Relaxed structures: IrCo2Ag

Films of IrCo2Ag with (11-20) faces were cut to different thicknesses. Each has the bulk's composition, and bare surfaces. Indices refer to the conventional cell of the ordered crystal (R-3m). The in-plane lattice was held at the bulk's, and all atoms relaxed.

IrCo2Ag (R-3m), spin-polarized, relaxed in r2SCAN:
{"group": "R-3m", "cell": {"a": 2.674, "c": 52.008}, "sites": [["Ag", "6c", 0, 0, 0.3089], ["Co", "6c", 0, 0, 0.0689], ["Co", "6c", 0, 0, 0.4378], ["Ir", "6c", 0, 0, 0.1883]]}

The (11-20) surface of IrCo2Ag (R-3m), 4.0 Å film, spin-polarized, relaxed in PBEsol:
24
Lattice="17.1781 0.0001 0 -0.4104 4.5806 0 0 0 15.6553" pbc="T T F"
Ag 1.26 1.015 6.366
Ag 15.508 3.566 6.366
Ir 7.356 1.466 6.587
Ir 9.412 3.114 6.587
Co 11.765 0.151 6.715
Co 13.566 1.722 6.749
Co 3.202 2.859 6.749
Co 5.003 4.429 6.715
Co 3.447 0.465 7.828
Ir 9.613 0.833 7.828
Ag 15.995 1.272 7.828
Co 5.184 2.163 7.828
Co 11.583 2.418 7.828
Ag 0.773 3.309 7.828
Ir 7.155 3.748 7.828
Co 13.321 4.116 7.828
Co 11.765 0.151 8.94
Co 13.566 1.722 8.907
Co 3.202 2.859 8.907
Co 5.003 4.429 8.94
Ir 7.356 1.466 9.068
Ir 9.412 3.114 9.068
Ag 1.26 1.015 9.289
Ag 15.508 3.566 9.289

The (11-20) surface of IrCo2Ag (R-3m), 4.0 Å film, spin-polarized, relaxed in r2SCAN:
24
Lattice="17.4044 0.0096 0 -0.4133 4.6126 0 0 0 15.6553" pbc="T T F"
Ag 1.281 1.051 6.331
Ag 15.71 3.572 6.331
Ir 7.463 1.48 6.581
Ir 9.529 3.142 6.581
Co 11.916 0.101 6.716
Co 13.75 1.704 6.744
Co 3.241 2.919 6.744
Co 5.075 4.522 6.716
Co 3.487 0.537 7.828
Ir 9.731 0.845 7.828
Ag 16.232 1.265 7.828
Co 5.244 2.217 7.828
Co 11.748 2.406 7.828
Ag 0.76 3.357 7.828
Ir 7.26 3.777 7.828
Co 13.504 4.085 7.828
Co 11.916 0.101 8.94
Co 13.75 1.704 8.912
Co 3.241 2.919 8.912
Co 5.075 4.522 8.94
Ir 7.463 1.48 9.074
Ir 9.529 3.142 9.074
Ag 1.281 1.051 9.325
Ag 15.71 3.572 9.325

The (11-20) surface of IrCo2Ag (R-3m), 5.3 Å film, spin-polarized, relaxed in PBEsol:
32
Lattice="17.1781 0.0001 0 -0.4104 4.5806 0 0 0 16.983" pbc="T T F"
Ag 1.251 1.089 6.287
Ag 15.517 3.492 6.287
Ir 7.321 1.473 6.67
Ir 9.446 3.108 6.67
Co 11.833 0.125 6.842
Co 4.935 4.455 6.842
Co 13.557 1.725 6.884
Co 3.21 2.856 6.884
Ir 9.63 0.823 7.634
Ir 7.138 3.758 7.634
Ag 15.965 1.205 7.682
Ag 0.803 3.376 7.682
Co 3.353 0.534 7.817
Co 5.179 2.143 7.81
Co 11.589 2.438 7.81
Co 13.415 4.047 7.817
Co 11.794 0.148 9.173
Co 13.62 1.756 9.166
Co 3.147 2.824 9.166
Co 4.974 4.433 9.173
Ag 1.008 1.086 9.301
Ir 7.343 1.468 9.349
Ir 9.425 3.113 9.349
Ag 15.76 3.495 9.301
Co 3.416 0.566 10.099
Co 5.14 2.165 10.141
Co 11.627 2.416 10.141
Co 13.352 4.015 10.099
Ir 9.652 0.818 10.313
Ir 7.116 3.763 10.313
Ag 15.722 1.202 10.696
Ag 1.046 3.379 10.696

The (11-20) surface of IrCo2Ag (R-3m), 5.3 Å film, spin-polarized, relaxed in r2SCAN:
32
Lattice="17.4044 0.0096 0 -0.4133 4.6126 0 0 0 16.983" pbc="T T F"
Ag 1.271 1.117 6.236
Ag 15.72 3.505 6.236
Ir 7.415 1.493 6.655
Ir 9.576 3.129 6.655
Co 11.971 0.085 6.835
Co 5.02 4.538 6.835
Co 13.738 1.789 6.917
Co 3.253 2.833 6.917
Ir 9.743 0.832 7.612
Ir 7.248 3.79 7.612
Ag 16.187 1.199 7.662
Ag 0.804 3.424 7.662
Co 3.411 0.545 7.779
Co 5.264 2.188 7.827
Co 11.727 2.434 7.827
Co 13.58 4.077 7.779
Co 11.934 0.128 9.156
Co 13.786 1.771 9.204
Co 3.205 2.851 9.204
Co 5.058 4.495 9.156
Ag 1.011 1.117 9.321
Ag 15.98 3.505 9.321
Ir 7.454 1.484 9.371
Ir 9.537 3.138 9.371
Co 3.46 0.527 10.066
Co 5.227 2.231 10.148
Co 11.764 2.391 10.148
Co 13.531 4.095 10.066
Ir 9.783 0.822 10.328
Ir 7.208 3.8 10.328
Ag 15.927 1.198 10.747
Ag 1.064 3.424 10.747

The (11-20) surface of IrCo2Ag (R-3m), 6.6 Å film, spin-polarized, relaxed in PBEsol:
40
Lattice="17.1781 0.0001 0 -0.4104 4.5806 0 0 0 18.3106" pbc="T T F"
Ag 1.36 1.007 6.261
Ag 15.407 3.574 6.261
Ir 7.339 1.446 6.608
Ir 9.429 3.135 6.608
Co 11.797 0.194 6.81
Co 4.971 4.386 6.81
Co 13.534 1.794 6.894
Co 3.234 2.787 6.894
Ag 15.974 1.279 7.641
Ag 0.793 3.302 7.641
Ir 9.626 0.846 7.739
Ir 7.142 3.735 7.739
Co 3.444 0.429 7.922
Co 5.198 2.082 7.865
Co 11.57 2.499 7.865
Co 13.324 4.152 7.922
Co 11.767 0.252 9.155
Ag 1.132 1.015 9.155
Ir 7.34 1.442 9.155
Co 13.585 1.823 9.155
Co 3.182 2.757 9.155
Ir 9.428 3.139 9.155
Ag 15.636 3.566 9.155
Co 5 4.328 9.155
Co 3.444 0.429 10.389
Co 5.198 2.082 10.445
Co 11.57 2.499 10.445
Co 13.324 4.152 10.389
Ir 9.626 0.846 10.571
Ir 7.142 3.735 10.571
Ag 15.974 1.279 10.67
Ag 0.793 3.302 10.67
Co 13.534 1.794 11.417
Co 3.234 2.787 11.417
Co 11.797 0.194 11.501
Co 4.971 4.386 11.501
Ir 7.339 1.446 11.703
Ir 9.429 3.135 11.703
Ag 1.36 1.007 12.049
Ag 15.407 3.574 12.049

The (11-20) surface of IrCo2Ag (R-3m), 6.6 Å film, spin-polarized, relaxed in r2SCAN:
40
Lattice="17.4044 0.0096 0 -0.4133 4.6126 0 0 0 18.3106" pbc="T T F"
Ag 1.333 0.992 6.2
Ag 15.658 3.63 6.2
Ir 7.443 1.463 6.598
Ir 9.548 3.159 6.598
Co 11.953 0.165 6.818
Co 5.038 4.457 6.818
Co 13.717 1.859 6.879
Co 3.274 2.764 6.879
Ag 16.175 1.31 7.616
Ag 0.816 3.312 7.616
Ir 9.745 0.849 7.725
Ir 7.246 3.773 7.725
Co 3.486 0.463 7.905
Co 5.283 2.13 7.897
Co 11.708 2.492 7.897
Co 13.506 4.159 7.905
Co 11.922 0.257 9.155
Ag 1.137 1.014 9.155
Ir 7.431 1.458 9.155
Co 13.773 1.795 9.155
Co 3.218 2.827 9.155
Ir 9.56 3.164 9.155
Ag 15.854 3.608 9.155
Co 5.069 4.365 9.155
Co 3.486 0.463 10.406
Co 5.283 2.13 10.414
Co 11.708 2.492 10.414
Co 13.506 4.159 10.406
Ir 9.745 0.849 10.586
Ir 7.246 3.773 10.586
Ag 16.175 1.31 10.694
Ag 0.816 3.312 10.694
Co 13.717 1.859 11.432
Co 3.274 2.764 11.432
Co 11.953 0.165 11.493
Co 5.038 4.457 11.493
Ir 7.443 1.463 11.712
Ir 9.548 3.159 11.712
Ag 1.333 0.992 12.11
Ag 15.658 3.63 12.11
